Relaxed structures from a DFT study of Mo on Si's site in SiC (F-43m); neutral

They can include metastable forms, forms that only their symmetry keeps from distorting, and reference structures, such as a clean host or a free molecule. Many lattices were held, and may come from another functional.

A supercell with the defect (32 C, 1 Mo and 31 Si atoms, net moment 2 μB), relaxed in r2SCAN:
64
Lattice="0 8.7081 0 -8.7081 0 0 0 0 8.7081" pbc="T T T"
Si -4.354 0 0
Mo 0 0 0
Si -6.509 2.2 0.001
Si -4.354 4.354 0
Si 0 4.354 0
Si -2.199 6.509 0.001
C -3.268 1.09 1.09
C -5.43 3.279 1.091
C -1.09 3.268 1.09
C -7.618 5.441 1.09
C -3.279 5.43 1.091
C -5.44 7.618 1.09
C -7.537 1.172 1.171
C -1.171 7.537 1.171
Si -6.509 0.002 2.199
Si -8.707 2.2 2.199
Si -4.354 2.18 2.18
Si -6.528 4.355 2.18
Si -2.18 4.354 2.18
Si -4.354 6.528 2.18
Si -0.002 6.509 2.199
Si -2.199 8.707 2.199
C -5.43 1.092 3.278
C -1.09 1.09 3.268
C -7.617 3.279 3.278
C -3.267 3.267 3.266
C -5.442 5.442 3.266
C -1.092 5.43 3.278
C -7.618 7.618 3.268
C -3.279 7.617 3.278
Si -4.354 0 4.354
Si 0 0 4.354
Si -6.528 2.18 4.354
Si -2.18 2.18 4.354
Si -4.354 4.354 4.354
Si 0 4.354 4.354
Si -6.528 6.528 4.354
Si -2.18 6.528 4.354
C -7.618 1.09 5.44
C -3.279 1.092 5.429
C -5.442 3.267 5.441
C -1.092 3.279 5.429
C -7.617 5.43 5.429
C -3.267 5.442 5.441
C -5.43 7.617 5.429
C -1.09 7.618 5.44
Si -2.199 0.002 6.509
Si -4.354 2.18 6.528
Si -0.002 2.2 6.509
Si -6.528 4.354 6.528
Si -2.18 4.355 6.528
Si -8.707 6.509 6.509
Si -4.354 6.528 6.528
Si -6.509 8.707 6.509
C -1.171 1.172 7.537
C -7.537 7.537 7.537
C -5.44 1.09 7.618
C -7.618 3.268 7.618
C -3.279 3.279 7.617
C -5.43 5.43 7.617
C -1.09 5.441 7.618
C -3.268 7.618 7.618
Si -2.199 2.2 8.706
Si -6.509 6.509 8.706

A supercell with the defect (108 C, 1 Mo and 107 Si atoms, net moment 2 μB), relaxed in r2SCAN:
216
Lattice="0 13.0622 0 -13.0622 0 0 0 0 13.0622" pbc="T T T"
Si -8.707 0 0
Si -4.355 0 0
Mo -0.001 -0.001 0.001
Si -10.859 2.203 0.002
Si -6.531 2.179 0
Si -8.698 4.364 0
Si -4.364 4.364 0
Si 0 4.355 0
Si -10.884 6.531 0
Si -6.531 6.531 0
Si -2.178 6.531 0
Si -8.698 8.699 0
Si -4.364 8.699 0
Si 0 8.708 0
Si -6.531 10.884 0
Si -2.203 10.86 0.002
C -7.62 1.089 1.089
C -3.269 1.09 1.091
C -9.777 3.285 1.092
C -5.445 3.268 1.09
C -1.091 3.269 1.091
C -11.973 5.443 1.089
C -7.615 5.447 1.09
C -3.268 5.445 1.09
C -9.794 7.617 1.09
C -5.447 7.615 1.09
C -1.089 7.619 1.089
C -11.972 9.793 1.091
C -7.617 9.794 1.09
C -3.285 9.777 1.092
C -9.793 11.972 1.091
C -5.443 11.973 1.089
C -11.889 1.174 1.173
C -1.174 11.888 1.174
Si -10.86 0.001 2.202
Si -6.531 0 2.178
Si -13.061 2.203 2.202
Si -8.702 2.181 2.181
Si -4.358 2.18 2.179
Si -10.881 4.36 2.181
Si -6.531 4.357 2.179
Si -2.18 4.358 2.18
Si -8.706 6.531 2.179
Si -4.356 6.531 2.179
Si 0 6.531 2.178
Si -10.883 8.704 2.179
Si -6.531 8.706 2.179
Si -2.181 8.702 2.181
Si -8.704 10.883 2.18
Si -4.36 10.881 2.181
Si -0.002 10.86 2.203
Si -2.203 13.06 2.203
C -9.777 1.092 3.285
C -5.445 1.089 3.268
C -1.091 1.09 3.269
C -11.97 3.285 3.285
C -7.617 3.269 3.269
C -3.267 3.267 3.267
C -9.793 5.445 3.269
C -5.443 5.443 3.267
C -1.09 5.445 3.268
C -11.973 7.617 3.268
C -7.619 7.619 3.267
C -3.269 7.617 3.269
C -9.795 9.795 3.267
C -5.446 9.793 3.269
C -1.092 9.777 3.285
C -11.972 11.971 3.269
C -7.617 11.972 3.268
C -3.285 11.97 3.285
Si -8.698 0 4.364
Si -4.364 0 4.364
Si 0 0 4.355
Si -10.881 2.181 4.36
Si -6.531 2.179 4.356
Si -2.179 2.18 4.358
Si -8.706 4.356 4.356
Si -4.355 4.355 4.355
Si 0 4.364 4.364
Si -10.883 6.531 4.356
Si -6.531 6.531 4.355
Si -2.179 6.531 4.356
Si -8.707 8.707 4.355
Si -4.356 8.706 4.356
Si 0 8.699 4.364
Si -10.883 10.883 4.358
Si -6.531 10.883 4.356
Si -2.181 10.881 4.36
C -11.973 1.089 5.443
C -7.615 1.09 5.447
C -3.268 1.089 5.445
C -9.794 3.269 5.445
C -5.443 3.267 5.443
C -1.09 3.268 5.445
C -11.972 5.447 5.447
C -7.619 5.443 5.444
C -3.267 5.443 5.443
C -9.795 7.619 5.443
C -5.444 7.619 5.444
C -1.09 7.615 5.447
C -11.973 9.794 5.445
C -7.619 9.795 5.443
C -3.269 9.793 5.446
C -9.794 11.972 5.445
C -5.447 11.972 5.447
C -1.089 11.973 5.443
Si -10.884 0 6.531
Si -6.531 0 6.531
Si -2.178 0 6.531
Si -8.706 2.179 6.531
Si -4.356 2.179 6.531
Si 0 2.179 6.531
Si -10.883 4.357 6.531
Si -6.531 4.355 6.531
Si -2.179 4.357 6.531
Si -8.707 6.531 6.531
Si -4.355 6.531 6.531
Si 0 6.531 6.531
Si -10.883 8.706 6.531
Si -6.531 8.707 6.531
Si -2.179 8.706 6.531
Si -8.706 10.883 6.531
Si -4.356 10.883 6.531
Si 0 10.884 6.531
C -9.794 1.089 7.617
C -5.447 1.09 7.615
C -1.089 1.089 7.62
C -11.973 3.268 7.617
C -7.619 3.267 7.619
C -3.269 3.269 7.617
C -9.795 5.443 7.619
C -5.444 5.443 7.619
C -1.09 5.447 7.615
C -11.972 7.615 7.615
C -7.619 7.619 7.619
C -3.267 7.619 7.619
C -9.793 9.793 7.617
C -5.443 9.795 7.619
C -1.09 9.794 7.617
C -11.973 11.973 7.62
C -7.615 11.972 7.615
C -3.268 11.972 7.617
Si -8.698 0 8.698
Si -4.364 0 8.698
Si 0 0 8.707
Si -10.883 2.18 8.704
Si -6.531 2.179 8.706
Si -2.181 2.181 8.702
Si -8.707 4.355 8.707
Si -4.356 4.356 8.706
Si 0 4.364 8.698
Si -10.883 6.531 8.706
Si -6.531 6.531 8.707
Si -2.179 6.531 8.706
Si -8.706 8.707 8.706
Si -4.355 8.707 8.707
Si 0 8.699 8.698
Si -10.881 10.881 8.702
Si -6.531 10.883 8.706
Si -2.18 10.883 8.704
C -11.972 1.09 9.793
C -7.617 1.089 9.794
C -3.285 1.092 9.777
C -9.795 3.267 9.795
C -5.445 3.269 9.794
C -1.092 3.285 9.777
C -11.973 5.445 9.794
C -7.619 5.443 9.795
C -3.269 5.445 9.793
C -9.794 7.617 9.794
C -5.443 7.619 9.795
C -1.09 7.617 9.794
C -11.97 9.777 9.777
C -7.617 9.793 9.793
C -3.267 9.795 9.795
C -9.777 11.97 9.777
C -5.445 11.972 9.794
C -1.091 11.972 9.793
Si -6.531 0 10.884
Si -2.202 0.001 10.859
Si -8.704 2.18 10.883
Si -4.36 2.181 10.881
Si -0.002 2.203 10.859
Si -10.883 4.358 10.883
Si -6.531 4.357 10.883
Si -2.181 4.36 10.881
Si -8.706 6.531 10.883
Si -4.356 6.531 10.883
Si 0 6.531 10.884
Si -10.881 8.702 10.881
Si -6.531 8.706 10.883
Si -2.179 8.704 10.883
Si -13.061 10.86 10.86
Si -8.702 10.881 10.881
Si -4.358 10.883 10.883
Si -10.859 13.06 10.859
C -1.173 1.174 11.888
C -11.889 11.889 11.888
C -9.793 1.09 11.972
C -5.443 1.089 11.973
C -11.972 3.269 11.972
C -7.617 3.268 11.973
C -3.285 3.285 11.97
C -9.794 5.445 11.973
C -5.447 5.447 11.972
C -1.089 5.443 11.973
C -11.973 7.619 11.973
C -7.615 7.615 11.972
C -3.268 7.617 11.973
C -9.777 9.777 11.97
C -5.445 9.794 11.973
C -1.091 9.793 11.972
C -7.62 11.973 11.973
C -3.269 11.971 11.972
Si -2.202 2.203 13.061
Si -10.86 10.86 13.061

A supercell with the defect (32 C, 1 Mo and 31 Si atoms, net moment 2 μB), relaxed in HSE06 with r2SCAN's correction to the forces for the k-mesh:
64
Lattice="0 8.6873 0 -8.6873 0 0 0 0 8.6873" pbc="T T T"
Si -4.343 0.001 -0.001
Si -6.492 2.195 0
Si 0.001 4.345 -0.001
Si -2.193 6.494 0
C -3.261 1.087 1.089
C -5.417 3.27 1.09
C -1.089 3.259 1.089
C -7.601 5.426 1.089
C -3.272 5.416 1.09
C -5.428 7.599 1.089
C -7.522 1.165 1.167
C -1.166 7.521 1.166
Si -6.492 0.002 2.194
Si -2.193 0 2.193
Si -8.685 2.195 2.194
Si -4.343 2.176 2.174
Si -6.512 4.345 2.174
Si -2.174 4.345 2.174
Si -4.343 6.513 2.174
Si 0 6.494 2.193
C -5.418 1.088 3.272
C -1.089 1.087 3.261
C -7.599 3.27 3.272
C -3.26 3.258 3.26
C -5.43 5.428 3.26
C -1.09 5.416 3.272
C -7.601 7.599 3.261
C -3.272 7.598 3.272
Si -4.343 0.001 4.343
Si 0.001 0.001 4.343
Si -6.512 2.176 4.343
Si -2.174 2.176 4.343
Si -8.686 4.345 4.343
Si -4.343 4.345 4.343
Si -6.512 6.513 4.343
Si -2.174 6.513 4.343
C -7.601 1.087 5.428
C -3.272 1.088 5.418
C -5.43 3.258 5.43
C -1.09 3.27 5.417
C -7.599 5.416 5.418
C -3.26 5.428 5.43
C -5.417 7.598 5.417
C -1.089 7.599 5.428
Si -6.492 0 6.492
Si -2.194 0.002 6.492
Si -4.343 2.176 6.512
Si 0 2.195 6.492
Si -6.512 4.345 6.512
Si -2.174 4.345 6.512
Si -8.685 6.494 6.492
Si -4.343 6.513 6.512
C -1.167 1.165 7.522
C -7.522 7.52 7.522
C -5.428 1.087 7.601
C -7.601 3.259 7.601
C -3.272 3.27 7.599
C -5.418 5.416 7.599
C -1.089 5.426 7.601
C -3.261 7.599 7.601
Mo -8.685 0.002 8.685
Si -2.194 2.195 8.685
Si -4.343 4.345 8.686
Si -6.492 6.494 8.685

A supercell with the defect (32 C, 1 Mo and 31 Si atoms, net moment 2 μB), relaxed in PBEsol with r2SCAN's correction to the forces for the k-mesh:
64
Lattice="0 8.7165 0 -8.7165 0 0 0 0 8.7165" pbc="T T T"
Si -2.199 2.201 0.002
Si -6.515 6.517 0.002
C -3.273 1.09 1.092
C -5.437 3.279 1.093
C -1.092 3.271 1.092
C -7.626 5.444 1.092
C -3.281 5.435 1.093
C -5.446 7.624 1.092
C -7.555 1.161 1.163
C -1.163 7.553 1.163
Si -2.199 0.004 2.199
Si -4.358 2.183 2.181
Si -0.002 2.201 2.199
Si -6.534 4.359 2.181
Si -2.181 4.36 2.181
Si -8.713 6.517 2.199
Si -4.357 6.535 2.181
Si -6.515 8.715 2.199
C -5.437 1.092 3.281
C -1.092 1.09 3.273
C -7.625 3.279 3.281
C -3.271 3.269 3.271
C -5.448 5.446 3.271
C -1.093 5.435 3.281
C -7.626 7.624 3.273
C -3.281 7.623 3.281
Si -8.716 0.001 4.357
Si -4.357 0.001 4.357
Si -6.534 2.183 4.357
Si -2.181 2.183 4.358
Si -8.716 4.359 4.357
Si -4.357 4.359 4.357
Si -6.534 6.535 4.358
Si -2.181 6.535 4.357
C -7.626 1.09 5.446
C -3.281 1.092 5.437
C -5.448 3.269 5.448
C -1.093 3.279 5.437
C -7.625 5.435 5.437
C -3.271 5.446 5.448
C -5.437 7.623 5.437
C -1.092 7.624 5.446
Si -6.515 0.004 6.515
Si -8.713 2.201 6.515
Si -4.357 2.183 6.534
Si -6.534 4.36 6.534
Si -2.181 4.359 6.534
Si -4.358 6.535 6.534
Si -0.002 6.517 6.515
Si -2.199 8.715 6.515
C -5.446 1.09 7.626
C -1.163 1.161 7.555
C -7.626 3.271 7.626
C -3.281 3.279 7.625
C -5.437 5.435 7.625
C -1.092 5.444 7.626
C -7.555 7.553 7.555
C -3.273 7.624 7.626
Mo -8.716 0.001 8.716
Si -4.357 0.001 8.716
Si -6.515 2.201 8.713
Si -8.716 4.359 8.716
Si -4.357 4.359 8.716
Si -2.199 6.517 8.713
